Relaxed structures: Ta4CoNi

The Co and Ni atoms of Ta4CoNi were arranged in different patterns on the sites that they share. All patterns used one cell of 12 atoms with 4 of these sites, and the atoms and the lattice relaxed.

Ta4CoNi (Cmme), relaxed in r2SCAN (VASP):
{"group": "Cmme", "cell": {"a": 4.905, "b": 8.701, "c": 8.668}, "sites": [["Co", "4a", 0.25, 0, 0], ["Ni", "4b", 0.25, 0, 0.5], ["Ta", "4g", 0, 0.25, 0.5906], ["Ta", "4g", 0, 0.25, 0.9111], ["Ta", "8m", 0, 0.09, 0.2461]]}

Ta4CoNi (Cmme), relaxed in PBEsol (VASP):
{"group": "Cmme", "cell": {"a": 4.864, "b": 8.652, "c": 8.632}, "sites": [["Co", "4a", 0.25, 0, 0], ["Ni", "4b", 0.25, 0, 0.5], ["Ta", "4g", 0, 0.25, 0.591], ["Ta", "4g", 0, 0.25, 0.9107], ["Ta", "8m", 0, 0.0903, 0.2466]]}

Ta4CoNi (F222), relaxed in r2SCAN (VASP):
{"group": "F222", "cell": {"a": 4.906, "b": 8.675, "c": 8.685}, "sites": [["Co", "4b", 0, 0, 0.5], ["Ni", "4a", 0, 0, 0], ["Ta", "8h", 0.25, 0.25, 0.59], ["Ta", "8i", 0.25, 0.0898, 0.25]]}

Ta4CoNi (F222), relaxed in PBEsol (VASP):
{"group": "F222", "cell": {"a": 4.864, "b": 8.637, "c": 8.64}, "sites": [["Co", "4b", 0, 0, 0.5], ["Ni", "4a", 0, 0, 0], ["Ta", "8h", 0.25, 0.25, 0.5903], ["Ta", "8i", 0.25, 0.0902, 0.25]]}

Ta4CoNi (Cccm), relaxed in PBEsol (VASP):
{"group": "Cccm", "cell": {"a": 4.865, "b": 8.642, "c": 8.635}, "sites": [["Co", "4a", 0, 0, 0.25], ["Ni", "4b", 0, 0.5, 0.25], ["Ta", "8k", 0.25, 0.25, 0.1598], ["Ta", "8l", 0.2479, 0.0904, 0.5]]}
